Computed properties of HfZrNO (R3m)

This crystal was modelled from HfTiNO (R3m; itself made from TiN by substitution) by replacing Ti by Zr.

The geometry is from PBEsol (VASP, 520 eV cutoff) under symmetry constraints. Values from the machine-learned potential MACE-MPA-0 follow a separate relaxation.

Computing times, on virtual CPUs of a shared server
Method | k-points | One run
PBEsol (VASP) | 13×13×13 | 2.3 min on 2 CPUs
LAK (VASP) | 13×13×13 | 13 min on 2 CPUs
MACE-MPA-0 | n/a | under 1 s on 1 CPU
One run is the wall time to compute the 4-atom cell from scratch, at fixed geometry with those k-points, plus any analysis of its bands, orbitals and charges, which differs between methods.

A machine-learned potential finds that this structure, once disturbed, distorts and gains at least 25 meV per atom. The Fermi velocity is from interpolated bands, which at times puts it 10 to 20% too low. The density of states is a broadened average over interpolated bands, and can be 20% or more from the value at the Fermi level itself.

The crystal is trigonal (R3m). Its primitive cell in POSCAR format:
HfZrNO
1.0
-3.1919 0 0
1.596 -2.7643 0
1.596 0.9214 5.2678
N O Zr Hf
1 1 1 1
Direct
0.4892 0.2446 0.7337
0.5107 0.7554 0.2661
0.9884 0.9942 0.9827
0.0117 0.5058 0.5175

Property | Method and value
Formation energy (eV/atom) | PBEsol gives −2.255
Volume per atom (Å³) | PBEsol gives 11.62, MACE-MPA-0 gives 12.34
Bulk modulus (GPa) | MACE-MPA-0 gives 219
Density of states at E_F (states/eV per atom) | PBEsol gives 0.37
Mean Fermi velocity (10⁵ m/s) | PBEsol gives 7.1

It has no band gap in PBEsol, and the states at the Fermi level are mainly Zr d and Hf d.

At 0 K, MACE-MPA-0 finds no imaginary vibration in a supercell of 16 atoms.